Ta3Ge2Si4 (C2)

The starting structure is that of TaSi2 (P6_222), with 1/3 of the Si replaced by Ge in one ordered arrangement.

The geometry is from PBE (Quantum ESPRESSO, 80 Ry cutoff) under symmetry constraints. Values from the machine-learned potential MACE-MPA-0 follow a separate relaxation.

Computing times, on virtual CPUs of a shared server
Method | k-points | One run
PBE (Quantum ESPRESSO) | 8×8×5 | 3.5 min on 8 CPUs
MACE-MPA-0 | n/a | under 1 s on 1 CPU
One run is the wall time to compute the 9-atom cell from scratch, at fixed geometry with those k-points, plus any analysis of its bands, orbitals and charges, which differs between methods.

The density of states is a broadened average over interpolated bands, and can be 20% or more from the value at the Fermi level itself.

The crystal is monoclinic (C2). Its primitive cell in POSCAR format:
Ta3Ge2Si4
1.0
2.4373 -4.221 0.0021
2.4373 4.221 0.0021
0.0057 0 6.6646
Si Ge Ta
4 2 3
Direct
0.8449 0.6785 0.6711
0.1586 0.8414 0
0.8403 0.1597 0
0.3215 0.1551 0.3289
0.6756 0.8387 0.3347
0.1613 0.3244 0.6653
0.997 0.5011 0.3297
0.502 0.498 0
0.4989 0.003 0.6703

Property | PBE | MACE-MPA-0
Formation energy (eV/atom) | −0.368 | −0.379
Volume per atom (Å³) | 15.24 | 14.96
Bulk modulus (GPa) | n/a | 223
Density of states at E_F (states/eV per atom) | 0.38 | n/a

It has no band gap in PBE, and the states at the Fermi level are mainly Ta d.

At 0 K, MACE-MPA-0 finds no imaginary vibration in a supercell of 72 atoms.